Relaxed structures: Sr2ScTiO6

One point defect at a time was put into Sr2ScTiO6: O vacancy (4-fold site); Sc-on-Sr antisite; O interstitial. The perfect cell has 30 atoms. Its lattice was held, and the atoms relaxed.

Sr2ScTiO6 (C2/m), spin-polarized, relaxed in r2SCAN:
{"group": "C2/m", "cell": {"a": 9.788, "b": 5.65, "c": 5.673, "beta": 125.36}, "sites": [["O", "4i", 0.2421, 0.5, 0.7846], ["O", "8j", 0.0219, 0.2574, 0.28], ["Sc", "2a", 0, 0, 0], ["Sr", "4i", 0.2497, 0, 0.748], ["Ti", "2d", 0, 0.5, 0.5]]}

Sr2ScTiO6 (C2/m), spin-polarized, relaxed in PBEsol:
{"group": "C2/m", "cell": {"a": 9.733, "b": 5.616, "c": 5.647, "beta": 125.37}, "sites": [["O", "4i", 0.2423, 0.5, 0.7912], ["O", "8j", 0.0254, 0.257, 0.2834], ["Sc", "2a", 0, 0, 0], ["Sr", "4i", 0.2496, 0, 0.7471], ["Ti", "2d", 0, 0.5, 0.5]]}

A neutral O vacancy (4-fold site) in Sr2ScTiO6 (C2/m), 30-atom cell, spin-polarized, relaxed in r2SCAN:
29
Lattice="-3.2825 0 4.6265 6.5058 0 4.6253 -4.8941 8.4752 0.0006" pbc="T T T"
O -0.621 1.549 1.23
Sr -3.354 5.566 1.154
O -0.882 4.44 1.376
Ti -1.624 2.839 2.308
Ti 3.158 0.154 2.354
O 2.353 1.55 3.106
O -2.421 1.393 3.34
Sr -0.096 0.054 3.4
O -2.726 4.095 3.4
O -2.425 7.108 3.363
O 4.739 0.016 3.477
O 2.342 4.357 3.518
O -0.198 2.924 3.625
Sr 0.054 5.621 3.612
O -5.077 5.882 3.658
Sc -3.254 5.569 4.517
Sc -8.13 8.464 4.616
Sc 1.584 2.797 4.676
O 0.994 0.953 5.627
O 3.409 2.708 5.645
O -6.291 8.187 5.626
O -1.593 5.651 5.713
Sr 3.404 0.021 5.836
Sr -1.719 3 5.77
O 0.815 6.997 5.834
O 0.831 4.159 6.041
Ti -0.048 5.669 7.025
O -0.997 7.045 7.921
Sr 1.6 2.781 8.142

A neutral O vacancy (4-fold site) in Sr2ScTiO6 (C2/m), 30-atom cell, spin-polarized, relaxed in PBEsol (doubtful):
29
Lattice="-3.2662 0 4.6068 6.4669 0 4.6009 -4.8666 8.4244 0.0029" pbc="T T T"
O -0.596 1.552 1.23
Sr -3.331 5.536 1.154
O -0.878 4.432 1.388
Ti 3.137 0.147 2.339
Ti -1.611 2.83 2.295
O 2.313 1.541 3.074
O -2.402 1.379 3.318
O -2.411 7.053 3.335
Sr -0.094 0.057 3.387
O -2.742 4.064 3.38
O 4.703 0.043 3.48
O 2.322 4.325 3.505
O -0.21 2.92 3.63
Sr 0.055 5.593 3.602
O -5.064 5.865 3.662
Sc -3.24 5.543 4.496
Sc -8.083 8.416 4.599
Sc 1.573 2.772 4.657
O 1 0.932 5.592
O 3.398 2.682 5.602
O -6.25 8.125 5.581
Sr -1.71 2.991 5.742
O -1.574 5.602 5.673
Sr 3.39 0.021 5.808
O 0.813 6.957 5.812
O 0.837 4.127 6.029
Ti -0.048 5.631 6.994
O -1.025 7.001 7.871
Sr 1.585 2.747 8.102

A neutral Sc-on-Sr antisite in Sr2ScTiO6 (C2/m), 30-atom cell, spin-polarized, relaxed in r2SCAN:
30
Lattice="-3.2825 0 4.6265 6.5058 0 4.6253 -4.8941 8.4752 0.0006" pbc="T T T"
Sr -3.265 5.747 1.155
O -0.519 1.129 1.672
O -5.413 7.347 1.672
Ti 3.316 0 2.364
Ti -1.688 2.901 2.365
O 1.945 1.237 3.238
O -2.536 4.343 3.169
O -2.949 7.238 3.239
Sc 0.228 0 3.327
O -2.752 1.588 3.413
Sr -0.003 5.507 3.463
O 4.578 0 3.734
O -0.273 2.891 3.683
O -5.167 5.584 3.684
Sc -3.208 0 4.562
Sc 1.594 2.799 4.627
Sc -3.3 5.676 4.628
O -1.115 0 5.063
O 3.486 2.642 5.548
O -1.408 5.833 5.548
Sr -1.654 2.728 5.781
O -3.887 3.989 5.787
O 1.007 4.486 5.786
Sr 3.264 0 5.878
O 0.861 1.469 6.085
O -4.034 7.006 6.085
Ti -0.076 5.575 6.991
O -0.925 4.132 7.795
O -1.14 6.887 8.039
Sr 1.609 2.968 8.089

A neutral Sc-on-Sr antisite in Sr2ScTiO6 (C2/m), 30-atom cell, spin-polarized, relaxed in PBEsol:
30
Lattice="-3.2662 0 4.6068 6.4669 0 4.6009 -4.8666 8.4244 0.0029" pbc="T T T"
Sr -3.247 5.752 1.148
O -0.52 1.193 1.68
Ti -1.68 2.852 2.319
O -2.515 4.319 3.148
O 1.908 1.218 3.23
O -2.958 7.206 3.233
Sc 0.159 0 3.297
O -2.747 1.57 3.392
Sr 0.005 5.463 3.434
O 4.541 0 3.738
O -0.264 2.882 3.678
O -5.13 5.542 3.681
Sc -3.21 0 4.579
Sc 1.6 2.782 4.605
Sc -3.267 5.643 4.608
O -1.124 0 5.056
O 3.486 2.618 5.497
O -1.381 5.807 5.5
Sr -1.647 2.672 5.752
O -3.851 3.982 5.763
O 1.016 4.442 5.76
Sr 3.224 0 5.861
O 0.87 1.469 6.081
O -3.996 6.955 6.084
O 1.08 7.231 6.284
Ti 0.029 0 6.947
Ti -0.08 5.572 6.923
O -0.915 4.106 7.752
Sr 1.605 2.962 8.038
O -1.146 6.854 7.996

A neutral O interstitial in Sr2ScTiO6 (C2/m), 30-atom cell, spin-polarized, relaxed in r2SCAN:
31
Lattice="-3.2825 0 4.6265 6.5058 0 4.6253 -4.8941 8.4752 0.0006" pbc="T T T"
Sr -3.337 5.58 1.095
O -0.776 1.31 1.401
O -0.776 4.34 1.401
Ti -1.457 2.825 2.113
Ti -1.662 8.418 2.289
O -2.512 6.908 3.194
O 2.293 1.309 3.394
O -2.706 1.66 3.419
O -2.706 3.99 3.419
Sr 0.019 5.702 3.492
Sr -4.875 8.423 3.493
O -0.252 2.825 3.612
O -5.122 5.683 3.634
O -0.228 8.442 3.633
O -3.059 2.825 4.187
Sc 1.552 2.825 4.648
Sc -3.315 5.735 4.66
Sc 1.579 8.391 4.66
O -1.483 0.017 5.609
O 3.439 2.825 5.625
O -1.483 5.633 5.609
Sr 3.169 0.07 5.72
O 0.983 6.902 5.812
O -3.912 7.223 5.812
O 0.83 1.412 5.949
O 0.83 4.238 5.949
Sr -1.414 2.825 5.974
Ti -0.05 5.708 6.915
O -0.9 7.217 7.82
Sr 1.211 2.825 7.963
O -0.99 4.341 8.02

A neutral O interstitial in Sr2ScTiO6 (C2/m), 30-atom cell, spin-polarized, relaxed in PBEsol (doubtful):
31
Lattice="-3.2662 0 4.6068 6.4669 0 4.6009 -4.8666 8.4244 0.0029" pbc="T T T"
Sr -3.322 5.534 1.09
O -0.749 1.298 1.406
O -0.749 4.318 1.406
Ti -1.441 2.808 2.107
Ti -1.657 8.365 2.279
O -2.511 6.854 3.156
O 2.263 1.304 3.371
O -2.703 1.65 3.402
O -2.703 3.966 3.402
Sr 0.017 5.682 3.474
Sr -4.85 8.359 3.477
O -0.273 2.808 3.623
O -5.109 5.649 3.645
O -0.242 8.391 3.642
O -3.061 2.808 4.166
Sc 1.533 2.808 4.626
Sc -3.296 5.704 4.638
Sc 1.571 8.337 4.636
O -1.459 0.023 5.557
O 3.424 2.808 5.594
O -1.459 5.594 5.557
Sr 3.145 0.082 5.691
O 1.002 6.854 5.792
O -3.865 7.186 5.795
O 0.834 1.408 5.934
Sr -1.411 2.808 5.943
O 0.834 4.208 5.934
Ti -0.057 5.676 6.883
O -0.91 7.186 7.76
Sr 1.18 2.808 7.927
O -1.003 4.313 7.978
